Computed properties of TiWGe2 (P4mm)

This crystal was modelled from TiMoGe2 (P4mm; itself made from TiCu by substitution) by replacing Mo by W.

How was it computed?
We optimised the atoms and lattice with plane-wave PBEsol, keeping the symmetry. For comparison we relaxed it with the machine-learned potential PET-MAD-S 1.6.

Computing times, on virtual CPUs of a shared Intel Xeon (Granite Rapids) server
Method | k-points | Work | Runs | Total CPU time
PBEsol | 12×12×7 | 4 cells of 4 atoms, relaxed, some with phonons, elastic constants, plasma energy and resistivity | 140 | 7.7 h
r2SCAN | 12×12×7 | 2 cells of 4 atoms, relaxed, with phonons, elastic constants, plasma energy and resistivity | 54 | 16 h
PET-MAD-S 1.6 | n/a | 4 cells of 4 atoms, relaxed, some with phonons and elastic constants | 120 | 0.5 min
This crystal was computed as one of a series. A total includes any relaxation, mostly from another method's geometry, and further runs for band edges, spin states, other properties or references, whose cells and meshes can differ.

The plasma energy is the unscreened one, from the bands' slopes on the Fermi surface, which was sampled on a fine grid of its own, and not on the k-mesh. It is not the plasmon's energy, which is shifted by transitions between bands. Among metals that have been measured, Drude fits to optical data mostly come within 10% of such values for simple and noble metals. They are up to about 40% lower for transition metals and their compounds, and lower still for strongly correlated ones. The mean over directions is a root mean square, and can be far from the value in any one direction: here the values in the basal plane and along c differ by a factor of up to 1.8. Spin-orbit coupling can matter with W: in tests on metals with 5d elements, it lowered the plasma energy by 5% typically and 17% at most. The resistivity is only the part that phonons cause in a perfect, ordered crystal, by the Boltzmann equation with harmonic phonons and no thermal expansion. In tests, half of 39 compounds measured 1.2 to 2 times PBEsol's, in part from their defects. A third measured more, carbides often several times as much, and a few somewhat less. Spin-orbit coupling is left out, and can matter with W: in tests with Ta, W, Re, Ir and Pt, leaving it out put the resistivity 4 to 36% low. The mean over directions is the inverse of the mean conductivity, and is near a polycrystal's value.

Where are the atoms?
The crystal is tetragonal, P4mm (No. 99), with a = 3.367 Å, c = 5.382 Å. Its sites are Ti 1b (1/2, 1/2, 0.631); Ge 1a (0, 0, 0.865), 1b (1/2, 1/2, 0.138); W 1a (0, 0, 0.366).

What is known of its stability?
At 0 K, PBEsol finds no imaginary vibration in a supercell of 72 atoms.

What does the calculation predict?
Property | PBEsol | PET-MAD-S 1.6
Formation energy (eV/atom) | −0.236 | −0.161
Volume per atom (Å³) | 15.25 | 15.53
Resistivity from phonons at 300 K (mean over directions), in μΩ cm | 17.8 | n/a
Drude plasma energy (mean over directions), in eV | 5.07 | n/a

It has no band gap in PBEsol, and the states at the Fermi level are mainly Ti d and W d.